Computed properties of ReMn2Ga (Fm-3m)

This crystal was derived from MoMn2Ga (Fm-3m) by replacing Mo by Re.

We optimised the atoms and lattice with plane-wave r2SCAN in our DFT code, keeping the symmetry. For comparison we relaxed it with PBEsol (our DFT code), the machine-learned potential MACE-MPA-0 and r2SCAN+rVV10 (our DFT code).

Computing times, on virtual CPUs of a shared AMD EPYC server
Method | k-points | One run
r2SCAN (our DFT code) | 12×12×12 | 23 s on 1 CPU
r2SCAN (VASP) | 12×12×12 | not given
PBEsol (our DFT code) | 12×12×12 | 18 s on 1 CPU
r2SCAN+rVV10 (our DFT code) | 12×12×12 | 17 s on 1 CPU
MACE-MPA-0 | n/a | under 1 s on 1 CPU
PBEsol+DMFT (w2dynamics) | 18×18×18 | not given
One run is the wall time to compute the 4-atom cell from scratch, at fixed geometry with those k-points, plus any analysis of its bands, orbitals and charges, which differs between methods. DMFT's k-points and times are for primitive cells, which can have fewer atoms, and one run covers its bands and all the iterations of its loop.

The properties listed below are for a state with no moment on Mn. The formation energy's elemental references include antiferromagnetic fcc Mn. The Fermi velocity is from interpolated bands, which at times puts it 10 to 20% too low. The density of states is a broadened average over interpolated bands, and can be 20% or more from the value at the Fermi level itself. A review of the runs doubts the density of states, as the average over energy may be far from the value at the Fermi level itself, and can even change the other way.

Property | r2SCAN | PBEsol | MACE-MPA-0 | r2SCAN+rVV10
Formation energy (eV/atom) | 0.127 | −0.064 | −0.044 | 0.081
Volume per atom (Å³) | 12.22 | 12.10 | 13.11 | 12.12
Bulk modulus (GPa) | 282 | 283 | 214 | n/a
Density of states at E_F (states/eV per atom) | 0.52 | 0.67 | n/a | 0.51
Shear modulus (GPa) | 132 | 118 | 65 | n/a
Debye temperature from elasticity (K) | 470 | 445 | 337 | n/a
Highest phonon at Γ (cm⁻¹) | n/a | 314 | 240 | n/a
Mean Fermi velocity (10⁵ m/s) | 2.7 | 2.6 | n/a | 2.7

It has no band gap in r2SCAN, and the states at the Fermi level are mainly Mn d. The hybrid HSE06 in our DFT code has no result, as its electronic state failed the program's own checks. The hybrid HSEsol in our DFT code has no result, as its electronic state failed the program's own checks. Dynamical mean-field theory (PBEsol+DMFT in w2dynamics; U = 6 eV and J = 0.76 eV on Mn d) describes the paramagnet at 600 K. Such results depend on U and J. The paramagnet is a Fermi liquid. It has a mass enhancement of 1.4 and no large unscreened d moment.

At 0 K, PBEsol finds no imaginary vibration at the zone centre. In r2SCAN it is unstable against its elements.

{"space_group": "Fm-3m (No. 225)", "abc_angstrom": [5.804, 5.804, 5.804], "angles": [90, 90, 90], "sites": [["Mn", "8c", 0.25, 0.25, 0.25], ["Ga", "4b", 0, 0, 0.5], ["Re", "4a", 0, 0, 0]]}